Computed properties of Pb2Hg2SeTe3 (R-3m)

Pb2Hg2SeTe3 was modelled from Pb2Sn2SeTe3 (R-3m; itself made from PbTe by substitution) by replacing Sn by Hg.

Method
Our DFT code relaxed the cell in r2SCAN, with our DFT code's soft PAW datasets, plane waves to 500 eV, Gaussian smearing of 0.1 eV. A copy was also relaxed with PBEsol (our DFT code), the machine-learned potential MACE-MPA-0 and r2SCAN+rVV10 (our DFT code).

Computing times, on virtual CPUs of a shared AMD EPYC server
Method | k-points | One run
r2SCAN (our DFT code) | 9×9×9 | 2.3 min on 1 CPU
r2SCAN (VASP) | 9×9×9 | not given
PBEsol (our DFT code) | 9×9×9 | 72 s on 1 CPU
MS1 (VASP) | 9×9×9 | not given
r2SCAN+rVV10 (our DFT code) | 9×9×9 | 52 s on 2 CPUs
HSE06 (our DFT code) | 9×9×9 | 70 s on 16 CPUs
MACE-MPA-0 | n/a | under 1 s on 1 CPU
One run is the wall time to compute the 8-atom cell from scratch, at fixed geometry with those k-points, plus any analysis of its bands, orbitals and charges, which differs between methods.

A machine-learned potential finds that this structure, once disturbed, distorts and gains at least 74 meV per atom. The density of states is a broadened average over interpolated bands, and can be 20% or more from the value at the Fermi level itself.

Structure
The crystal is trigonal, R-3m (No. 166, hexagonal axes), with a = 4.402 Å, c = 43.048 Å. Its sites are Se 3b (0, 0, 1/2); Hg 6c (0, 0, 0.1315); Te 3a (0, 0, 0), 6c (0, 0, 0.2421); Pb 6c (0, 0, 0.3796).

Properties
Formation energy (eV/atom): r2SCAN gives −0.258, PBEsol gives −0.194, MACE-MPA-0 gives −0.208, r2SCAN+rVV10 gives −0.260
Volume per atom (Å³): r2SCAN gives 30.11, PBEsol gives 28.85, MACE-MPA-0 gives 30.94, r2SCAN+rVV10 gives 29.46
Bulk modulus (GPa): PBEsol gives 52
Density of states at E_F (states/eV per atom): r2SCAN gives 0.22, PBEsol gives 0.26, r2SCAN+rVV10 gives 0.22
Shear modulus (GPa): PBEsol gives 16
Debye temperature from elasticity (K): PBEsol gives 146

It has no band gap in r2SCAN. It has none in HSE06 either. With 12×12×12 k-points in place of 9×9×9, r2SCAN gives a density of states at E_F of 0.18 states/eV per atom.

Stability
At 0 K, MACE-MPA-0 finds it unstable, with imaginary vibration at the zone centre (down to 62i cm⁻¹).